Crystal record: C16H12N8Se2 (P-1)

This crystal was built from C16H12N8S2 (P-1) by replacing S by Se.

Method
VASP relaxed the cell in HSE06+D3, with PBE PAW potentials (H, C, N, Se), a 520 eV cutoff, Gaussian smearing of 0.02 eV, 25% exact exchange screened at 0.2 1/Å, and energies, forces and stresses corrected to twice the k-points along each axis by r2SCAN's change. A copy was also relaxed with r2SCAN+D3(BJ) (our DFT code).

Computing times, on virtual CPUs of a shared AMD EPYC server
Method | k-points | One run
HSE06+D3 (VASP) | 3×2×2 | not given
r2SCAN+D3(BJ) (our DFT code) | 4×3×3 | 89 s on 1 CPU
r2SCAN+D3(BJ)-ATM (our DFT code) | 4×3×3 | 49 s on 1 CPU
SCAN0 (VASP) | 3×2×1 | not given
One run is the wall time to compute the 38-atom cell from scratch, at fixed geometry with those k-points, plus any analysis of its bands, orbitals and charges, which differs between methods. Semilocal runs correct the energies, forces and stresses of HSE06+D3 (VASP) for a coarse k-mesh, and a single run's time leaves them out.

The formation energy's elemental references include diamond-cubic C. HSE06+D3 (VASP): In tests on layered crystals, this functional mostly had a layer's own lattice within 1%, but put the layers 2 to 3% too far apart. The HSE06+D3 k-mesh is coarse, which can put its gap about 0.05 eV off.

Structure
Triclinic, P-1 (No. 2), with a = 5.590 Å, b = 7.806 Å, c = 9.837 Å, α = 90.1°, β = 93.5°, γ = 105.9°
H 2i (0.784, 0.201, 0.044), 2i (0.690, 0.156, 0.523), 2i (0.370, 0.043, 0.682), 2i (0.014, 0.007, 0.831), 2i (0.212, 0.407, 0.643), 2i (0.370, 0.235, 0.221)
C 2i (0.327, 0.747, 0.030), 2i (0.520, 0.610, 0.214), 2i (0.460, 0.469, 0.435), 2i (0.233, 0.323, 0.402), 2i (0.836, 0.170, 0.454), 2i (0.804, 0.058, 0.340), 2i (0.001, 0.080, 0.257), 2i (0.218, 0.214, 0.287)
N 2i (0.044, 0.298, 0.484), 2i (0.561, 0.764, 0.021), 2i (0.671, 0.689, 0.122), 2i (0.605, 0.537, 0.326)
Se 2i (0.190, 0.620, 0.180)

Properties
Band gap (eV): HSE06+D3 gives 2.84, r2SCAN+D3(BJ) gives 2.10
Formation energy (eV/atom): r2SCAN+D3(BJ) gives 0.090
Volume per atom (Å³): HSE06+D3 gives 10.84, r2SCAN+D3(BJ) gives 10.51

In HSE06+D3 the gap is nearly direct; the conduction edge is mainly C p and N p. The machine-learned potential MACE-MPA-0+D3(BJ) disagrees on the volume per atom, giving 11.94 Å³. SCAN0 typically makes a semiconductor's gap 0.7 eV too wide. The hybrid SCAN0 in the program VASP disagrees on the band gap, giving 3.73 eV.

Stability
In r2SCAN+D3(BJ) it is unstable against its elements.